Tetragonal Ta2Zr2In2AlGa from first principles

Ta2Zr2In2AlGa was derived from HfZrInAl (P4mm) by replacing Hf by Ta, then making a 1 + 1 superlattice of Al and Ga (001) planes.

r2SCAN: meta-GGA DFT (our DFT code), gave the structure
HSE06: hybrid DFT (our DFT code), relaxed for itself
PBEsol: plane-wave DFT (our DFT code), relaxed for itself
PET-OMAD-S: machine-learned potential, relaxed for itself

Computing times, on virtual CPUs of a shared AMD EPYC server
Method | k-points | One run
r2SCAN (our DFT code) | 12×12×2 | 87 s on 1 CPU
r2SCAN (VASP) | 12×12×2 | not given
PBEsol (our DFT code) | 12×12×2 | 50 s on 1 CPU
rMS-RPBEl (VASP) | 12×12×2 | not given
SCAN (VASP) | 12×12×2 | not given
HSE06 (our DFT code) | 11×11×2 | 65 s on 6 CPUs
PET-OMAD-S | n/a | under 1 s on 1 CPU
One run is the wall time to compute the 8-atom cell from scratch, at fixed geometry with those k-points, plus any analysis of its bands, orbitals and charges, which differs between methods.

HSE06 tends to make a metal's bands too wide and its moments too large, so a GGA is often nearer to measurement. The density of states is a broadened average over interpolated bands, and can be 20% or more from the value at the Fermi level itself.

Property | r2SCAN | HSE06 | PBEsol | PET-OMAD-S
Formation energy (eV/atom) | −0.253 | −0.258 | −0.220 | −0.225
Volume per atom (Å³) | 19.04 | 19.01 | 18.61 | 18.56
Bulk modulus (GPa) | n/a | 128 | 130 | 125
Density of states within 0.4 eV of E_F (states/eV per atom) | 0.45 | 0.38 | 0.51 | n/a
Shear modulus (GPa) | n/a | 63 | 59 | 38
Debye temperature from elasticity (K) | n/a | 321 | 309 | 250

It has no band gap in r2SCAN, and the states at the Fermi level are mainly Zr d and Ta d. It has none in HSE06 either.

At 0 K, PBEsol finds no imaginary vibration at the zone centre, though PET-OMAD-S finds it unstable, with imaginary vibration in a supercell of 32 atoms (down to 76i cm⁻¹).

The crystal is tetragonal (P4mm). Its primitive cell in POSCAR format:
Ta2Zr2In2AlGa
1.0
2.9972 0 0
0 2.9972 0
0 0 16.955
Ga Al Zr In Ta
1 1 2 2 2
Direct
0.5 0.5 0.1107
0.5 0.5 0.6096
0 0 0.2263
0 0 0.7292
0.5 0.5 0.3669
0.5 0.5 0.8708
0 0 0.4986
0 0 0.0018